Relaxed structures: Cr2Al

A uniaxial stress strained Cr2Al along [100]. Positive strain is tensile. The atoms and the rest of the lattice relaxed, so that the only stress is the imposed one.

Cr2Al (I4/mmm), relaxed in BEEF-vdW (VASP):
{"group": "I4/mmm", "cell": {"a": 2.956, "c": 8.647}, "sites": [["Al", "2a", 0, 0, 0], ["Cr", "4e", 0, 0, 0.3159]]}

Cr2Al (I4/mmm), relaxed in HSE12 (our DFT code):
{"group": "I4/mmm", "cell": {"a": 2.891, "c": 8.71}, "sites": [["Al", "2a", 0, 0, 0], ["Cr", "4e", 0, 0, 0.3136]]}

Cr2Al (I4/mmm), -2% uniaxial strain along [100], relaxed in LDA (VASP):
{"group": "Immm", "cell": {"a": 2.833, "b": 2.904, "c": 8.589}, "sites": [["Al", "2a", 0, 0, 0], ["Cr", "4i", 0, 0, 0.3143]]}

Cr2Al (I4/mmm), -2% uniaxial strain along [100], relaxed in SCAN (VASP):
{"group": "Immm", "cell": {"a": 2.852, "b": 2.92, "c": 8.698}, "sites": [["Al", "2a", 0, 0, 0], ["Cr", "4i", 0, 0, 0.3139]]}

Cr2Al (I4/mmm), -2% uniaxial strain along [100], relaxed in HSE06 (our DFT code):
{"group": "Immm", "cell": {"a": 2.843, "b": 2.911, "c": 8.753}, "sites": [["Al", "2a", 0, 0, 0], ["Cr", "4i", 0, 0, 0.3138]]}

Cr2Al (I4/mmm), -2% uniaxial strain along [100], relaxed in HSE12 (our DFT code):
{"group": "Immm", "cell": {"a": 2.833, "b": 2.901, "c": 8.761}, "sites": [["Al", "2a", 0, 0, 0], ["Cr", "4i", 0, 0, 0.3136]]}

Cr2Al (I4/mmm), -1% uniaxial strain along [100], relaxed in LDA (VASP):
{"group": "Immm", "cell": {"a": 2.862, "b": 2.898, "c": 8.561}, "sites": [["Al", "2a", 0, 0, 0], ["Cr", "4i", 0, 0, 0.3144]]}

Cr2Al (I4/mmm), -1% uniaxial strain along [100], relaxed in SCAN (VASP):
{"group": "Immm", "cell": {"a": 2.881, "b": 2.915, "c": 8.666}, "sites": [["Al", "2a", 0, 0, 0], ["Cr", "4i", 0, 0, 0.3139]]}

Cr2Al (I4/mmm), -1% uniaxial strain along [100], relaxed in HSE06 (our DFT code):
{"group": "Immm", "cell": {"a": 2.872, "b": 2.906, "c": 8.724}, "sites": [["Al", "2a", 0, 0, 0], ["Cr", "4i", 0, 0, 0.3138]]}

Cr2Al (I4/mmm), -1% uniaxial strain along [100], relaxed in HSE12 (our DFT code):
{"group": "Immm", "cell": {"a": 2.862, "b": 2.896, "c": 8.733}, "sites": [["Al", "2a", 0, 0, 0], ["Cr", "4i", 0, 0, 0.3136]]}

Cr2Al (I4/mmm), +1% uniaxial strain along [100], relaxed in LDA (VASP):
{"group": "Immm", "cell": {"a": 2.884, "b": 2.92, "c": 8.506}, "sites": [["Al", "2a", 0, 0, 0], ["Cr", "4i", 0, 0, 0.3146]]}

Cr2Al (I4/mmm), +1% uniaxial strain along [100], relaxed in SCAN (VASP):
{"group": "Immm", "cell": {"a": 2.905, "b": 2.939, "c": 8.604}, "sites": [["Al", "2a", 0, 0, 0], ["Cr", "4i", 0, 0, 0.3142]]}

Cr2Al (I4/mmm), +1% uniaxial strain along [100], relaxed in HSE06 (our DFT code):
{"group": "Immm", "cell": {"a": 2.897, "b": 2.93, "c": 8.666}, "sites": [["Al", "2a", 0, 0, 0], ["Cr", "4i", 0, 0, 0.314]]}

Cr2Al (I4/mmm), +1% uniaxial strain along [100], relaxed in HSE12 (our DFT code):
{"group": "Immm", "cell": {"a": 2.888, "b": 2.92, "c": 8.679}, "sites": [["Al", "2a", 0, 0, 0], ["Cr", "4i", 0, 0, 0.3137]]}

Cr2Al (I4/mmm), +2% uniaxial strain along [100], relaxed in LDA (VASP):
{"group": "Immm", "cell": {"a": 2.878, "b": 2.949, "c": 8.478}, "sites": [["Al", "2a", 0, 0, 0], ["Cr", "4i", 0, 0, 0.3147]]}

Cr2Al (I4/mmm), +2% uniaxial strain along [100], relaxed in BEEF-vdW (VASP):
{"group": "Immm", "cell": {"a": 2.942, "b": 3.015, "c": 8.592}, "sites": [["Al", "2a", 0, 0, 0], ["Cr", "4i", 0, 0, 0.3161]]}

Cr2Al (I4/mmm), +2% uniaxial strain along [100], relaxed in SCAN (VASP):
{"group": "Immm", "cell": {"a": 2.899, "b": 2.968, "c": 8.573}, "sites": [["Al", "2a", 0, 0, 0], ["Cr", "4i", 0, 0, 0.3143]]}

Cr2Al (I4/mmm), +2% uniaxial strain along [100], relaxed in HSE06 (our DFT code):
{"group": "Immm", "cell": {"a": 2.893, "b": 2.959, "c": 8.635}, "sites": [["Al", "2a", 0, 0, 0], ["Cr", "4i", 0, 0, 0.314]]}

Cr2Al (I4/mmm), +2% uniaxial strain along [100], relaxed in HSE12 (our DFT code):
{"group": "Immm", "cell": {"a": 2.882, "b": 2.949, "c": 8.656}, "sites": [["Al", "2a", 0, 0, 0], ["Cr", "4i", 0, 0, 0.3137]]}

Cr2Al (I4/mmm), +2% uniaxial strain along [100], other dimensions held, relaxed in LDA (VASP):
{"group": "Immm", "cell": {"a": 2.891, "b": 2.949, "c": 8.534}, "sites": [["Al", "2a", 0, 0, 0], ["Cr", "4i", 0, 0, 0.3143]]}

Cr2Al (I4/mmm), +2% uniaxial strain along [100], other dimensions held, relaxed in SCAN (VASP):
{"group": "Immm", "cell": {"a": 2.91, "b": 2.968, "c": 8.635}, "sites": [["Al", "2a", 0, 0, 0], ["Cr", "4i", 0, 0, 0.3139]]}

Cr2Al (I4/mmm), +2% uniaxial strain along [100], other dimensions held, relaxed in HSE06 (our DFT code):
{"group": "Immm", "cell": {"a": 2.901, "b": 2.959, "c": 8.696}, "sites": [["Al", "2a", 0, 0, 0], ["Cr", "4i", 0, 0, 0.3137]]}

Cr2Al (I4/mmm), +2% uniaxial strain along [100], other dimensions held, relaxed in HSE12 (our DFT code):
{"group": "Immm", "cell": {"a": 2.891, "b": 2.949, "c": 8.709}, "sites": [["Al", "2a", 0, 0, 0], ["Cr", "4i", 0, 0, 0.3134]]}
